Relaxed structures: PbSnS2

One point defect at a time was put into PbSnS2: S vacancy (site 3 of 4); Pb-on-S antisite (site 4 of 4); Sn vacancy (site 3 of 3). The perfect cell has 48 atoms. Its lattice was held, and the atoms relaxed.

PbSnS2 (C2/m), relaxed in r2SCAN:
{"group": "C2/m", "cell": {"a": 7.218, "b": 4.167, "c": 27.337, "beta": 95.05}, "sites": [["Pb", "4i", 0.1248, 0.5, 0.875], ["Pb", "4i", 0.2484, 0, 0.7465], ["S", "4i", 0.0606, 0.5, 0.6817], ["S", "4i", 0.063, 0, 0.1893], ["S", "4i", 0.1868, 0.5, 0.0604], ["S", "4i", 0.1869, 0, 0.5607], ["Sn", "2a", 0, 0, 0], ["Sn", "2d", 0, 0.5, 0.5], ["Sn", "4i", 0.1269, 0, 0.3785]]}

PbSnS2 (C2/m), relaxed in PBEsol:
{"group": "C2/m", "cell": {"a": 7.128, "b": 4.116, "c": 27.001, "beta": 95.05}, "sites": [["Pb", "4i", 0.1248, 0.5, 0.875], ["Pb", "4i", 0.2485, 0, 0.7464], ["S", "4i", 0.0608, 0.5, 0.6814], ["S", "4i", 0.0629, 0, 0.1894], ["S", "4i", 0.1867, 0.5, 0.0603], ["S", "4i", 0.187, 0, 0.5605], ["Sn", "2a", 0, 0, 0], ["Sn", "2d", 0, 0.5, 0.5], ["Sn", "4i", 0.1267, 0, 0.3787]]}

A neutral S vacancy (site 3 of 4) in PbSnS2 (C2/m), 48-atom cell, relaxed in r2SCAN:
47
Lattice="0 7.2177 0 6.2507 3.6088 0 -2.0836 -1.2029 -27.2305" pbc="T T T"
S 1.996 3.558 -25.585
S 0.093 7.17 -25.551
S 4.173 7.322 -25.551
Pb -0.006 4.817 -23.855
Pb 4.175 4.816 -23.87
Pb 2.085 8.413 -23.855
S -0.079 2.36 -22.094
S 4.175 2.493 -22.086
S 2.163 5.978 -22.086
Pb -0.298 0.173 -20.388
Pb 2.382 3.781 -20.394
Pb 4.168 6.873 -20.388
S 0.003 4.816 -18.37
S 2.089 8.421 -18.37
Sn -0.014 2.398 -17.085
Sn 4.167 2.427 -17.081
Sn 2.101 6.004 -17.081
S 1.642 3.354 -15.336
S 0.441 6.965 -15.334
S 4.169 7.726 -15.334
Sn 2.08 1.202 -13.753
Sn -0.002 4.81 -13.753
Sn 4.163 4.81 -13.441
S -0.215 2.282 -11.933
S 4.168 2.647 -11.92
S 2.293 5.894 -11.92
Sn -0.076 0.038 -10.303
Sn 2.152 3.648 -10.299
Sn 4.162 7.133 -10.303
S 4.157 4.806 -8.768
S 0.004 4.826 -8.532
S 2.098 8.417 -8.532
Pb 0.057 2.439 -6.879
Pb 2.023 6.05 -6.877
Pb 4.167 9.554 -6.877
S 2.036 3.581 -5.104
S 0.034 7.217 -5.099
S 4.184 7.247 -5.099
Pb 2.057 1.216 -3.399
Pb -0.002 4.782 -3.399
Pb 4.192 4.826 -3.401
S -0.032 2.388 -1.684
S 4.17 2.435 -1.567
S 2.11 6.003 -1.567
Sn 2.119 3.63 -0.006
Sn 4.135 7.219 -0.009
Sn 6.236 10.798 -0.009

A neutral S vacancy (site 3 of 4) in PbSnS2 (C2/m), 48-atom cell, relaxed in PBEsol:
47
Lattice="0 7.1283 0 6.1733 3.5642 0 -2.0578 -1.1881 -26.8959" pbc="T T T"
Sn 0 2.376 -26.858
Sn 2.053 5.939 -26.859
Sn 4.112 9.501 -26.859
S 2.051 3.56 -25.227
S 0.007 7.126 -25.221
S 4.117 7.136 -25.221
Pb -0.003 4.752 -23.497
Pb 2.056 8.314 -23.497
Pb 4.11 4.749 -23.45
S 0.021 2.388 -21.722
S 2.038 5.956 -21.713
S 4.119 9.479 -21.713
Pb -0.129 0.077 -20.021
Pb 2.181 3.635 -20.026
Pb 4.117 6.978 -20.021
S -0.001 4.758 -18.272
S 2.062 8.313 -18.272
Sn -0.018 2.366 -16.799
Sn 4.114 2.401 -16.802
Sn 2.079 5.927 -16.802
S 1.856 3.447 -15.185
S 0.202 7.012 -15.189
S 4.115 7.361 -15.189
Sn 0.001 4.755 -13.518
Sn 2.06 8.316 -13.518
Sn 4.118 4.754 -13.436
S -0.095 2.321 -11.884
S 4.115 2.489 -11.889
S 2.155 5.883 -11.889
Sn -0.007 0.007 -10.202
Sn 2.067 3.569 -10.203
Sn 4.118 7.119 -10.202
S 4.115 4.752 -8.651
S 2.057 1.189 -8.581
S 0.001 4.751 -8.581
Pb 0.015 2.385 -6.814
Pb 2.045 5.949 -6.814
Pb 4.117 9.489 -6.814
S 2.053 3.562 -5.097
S 0.004 7.126 -5.098
S 4.115 7.133 -5.098
Pb 2.056 1.189 -3.341
Pb 0 4.75 -3.341
Pb 4.116 4.753 -3.342
S -0.002 2.375 -1.598
S 4.115 2.38 -1.594
S 2.061 5.938 -1.594

A neutral Pb-on-S antisite (site 4 of 4) in PbSnS2 (C2/m), 48-atom cell, relaxed in r2SCAN:
48
Lattice="0 7.2177 0 6.2507 3.6088 0 -2.0836 -1.2029 -27.2305" pbc="T T T"
S 4.161 7.214 -25.606
S 2.079 3.607 -25.531
S -0.004 7.215 -25.531
Pb 2.074 1.202 -23.957
Pb -0.002 4.811 -23.957
Pb 4.161 4.804 -23.957
S 0.053 2.361 -22.078
S 4.155 2.474 -22.078
S 2.001 5.967 -22.087
Pb 2.07 3.602 -20.489
Pb -0.013 7.209 -20.489
Pb 4.149 7.207 -20.509
S -0.141 4.731 -18.634
S 4.155 4.92 -18.613
S 2.171 8.356 -18.613
Sn -0.173 2.49 -17.144
Sn 2.223 6.095 -17.1
Sn 4.154 9.432 -17.144
S -0.01 -0.003 -15.073
S 2.076 3.601 -15.073
Pb 4.165 7.216 -14.982
Sn 1.835 1.316 -13.63
Sn 4.14 4.54 -13.63
Sn 0.213 4.935 -13.618
S -0.006 2.414 -11.753
S 4.171 9.615 -11.753
S 2.152 6.054 -11.729
Sn 4.18 7.225 -10.427
Sn 2.095 3.618 -10.255
Sn 0.013 7.223 -10.255
S 0.019 4.823 -8.524
S 4.187 4.832 -8.534
S 2.111 8.427 -8.534
Pb 0.017 2.415 -6.939
Pb 4.183 2.416 -6.939
Pb 2.096 6.022 -6.938
S 0.012 0.017 -5.059
S 2.104 3.61 -5.059
S 4.175 7.222 -5.054
Pb 2.094 1.209 -3.471
Pb 0.011 4.818 -3.469
Pb 4.178 4.817 -3.471
S 0.004 2.427 -1.578
S 2.072 6.008 -1.576
S 4.187 9.617 -1.578
Sn 2.067 3.623 -0.089
Sn 0.004 7.196 -0.089
Sn 4.191 7.231 -0.089

A neutral Pb-on-S antisite (site 4 of 4) in PbSnS2 (C2/m), 48-atom cell, relaxed in PBEsol:
48
Lattice="0 7.1283 0 6.1733 3.5642 0 -2.0578 -1.1881 -26.8959" pbc="T T T"
S 0.001 0 -25.287
S 2.058 3.565 -25.287
S 4.113 7.127 -25.3
Pb 2.057 1.188 -23.574
Pb 0.001 4.753 -23.575
Pb 4.115 4.752 -23.574
S 0.008 2.372 -21.833
S 4.116 2.385 -21.833
S 2.047 5.934 -21.84
Pb 0 0 -20.146
Pb 2.058 3.565 -20.146
Pb 4.116 7.128 -20.127
S -0.024 4.739 -18.373
S 4.121 4.766 -18.371
S 2.072 8.314 -18.371
Sn 0.059 2.343 -16.786
Sn 4.117 2.444 -16.786
Sn 2.003 5.909 -16.787
S 2.056 3.571 -15.048
S 0.005 7.123 -15.048
Pb 4.113 7.127 -15.002
Sn 1.941 1.261 -13.4
Sn 4.12 4.614 -13.4
Sn 0.12 4.821 -13.41
S -0.021 2.383 -11.724
S 2.084 5.955 -11.727
S 4.111 9.482 -11.724
Sn 4.115 7.128 -10.2
Sn 0 0.001 -10.122
Sn 2.058 3.564 -10.122
S -0.01 4.747 -8.522
S 4.114 4.764 -8.531
S 2.067 8.309 -8.531
Pb 0.003 2.374 -6.806
Pb 4.116 2.38 -6.806
Pb 2.053 5.937 -6.805
S -0.002 -0.002 -5.074
S 2.056 3.563 -5.074
S 4.117 7.129 -5.076
Pb 2.057 1.188 -3.366
Pb 0 4.752 -3.364
Pb 4.115 4.752 -3.366
S -0.001 2.376 -1.618
S 2.057 5.94 -1.618
S 4.115 9.504 -1.618
Sn 2.057 3.566 -0.019
Sn 0.001 7.127 -0.019
Sn 4.117 7.129 -0.021

A neutral Sn vacancy (site 3 of 3) in PbSnS2 (C2/m), 48-atom cell, relaxed in r2SCAN:
{"group": "C2/m", "cell": {"a": 7.218, "b": 12.501, "c": 27.337, "beta": 95.05}, "sites": [["Pb", "4i", 0.1214, 0, 0.8737], ["Pb", "4i", 0.2455, 0, 0.2547], ["Pb", "8j", 0.1247, 0.3352, 0.8743], ["Pb", "8j", 0.2448, 0.1633, 0.7447], ["S", "4i", 0.0602, 0, 0.688], ["S", "4i", 0.0686, 0.5, 0.1889], ["S", "4i", 0.1528, 0.5, 0.5579], ["S", "4i", 0.1963, 0, 0.0627], ["S", "8j", 0.0584, 0.3284, 0.6756], ["S", "8j", 0.063, 0.1617, 0.1906], ["S", "8j", 0.1834, 0.3302, 0.0596], ["S", "8j", 0.2023, 0.1762, 0.5601], ["Sn", "2b", 0, 0.5, 0], ["Sn", "4g", 0, 0.1705, 0], ["Sn", "4h", 0, 0.3357, 0.5], ["Sn", "4i", 0.1283, 0.5, 0.3847], ["Sn", "8j", 0.1255, 0.1713, 0.3822]]}

A neutral Sn vacancy (site 3 of 3) in PbSnS2 (C2/m), 48-atom cell, relaxed in PBEsol:
{"group": "C2/m", "cell": {"a": 7.128, "b": 12.347, "c": 27.001, "beta": 95.05}, "sites": [["Pb", "4i", 0.1243, 0, 0.8735], ["Pb", "4i", 0.2499, 0, 0.2566], ["Pb", "8j", 0.1245, 0.3334, 0.8734], ["Pb", "8j", 0.2468, 0.1656, 0.7433], ["S", "4i", 0.061, 0, 0.6834], ["S", "4i", 0.0649, 0.5, 0.1907], ["S", "4i", 0.1683, 0.5, 0.5595], ["S", "4i", 0.187, 0, 0.0606], ["S", "8j", 0.0587, 0.3331, 0.6776], ["S", "8j", 0.0632, 0.166, 0.1906], ["S", "8j", 0.1868, 0.333, 0.0607], ["S", "8j", 0.1958, 0.1754, 0.5597], ["Sn", "2b", 0, 0.5, 0], ["Sn", "4g", 0, 0.1665, 0], ["Sn", "4h", 0, 0.3334, 0.5], ["Sn", "4i", 0.129, 0.5, 0.3837], ["Sn", "8j", 0.1266, 0.1661, 0.3835]]}
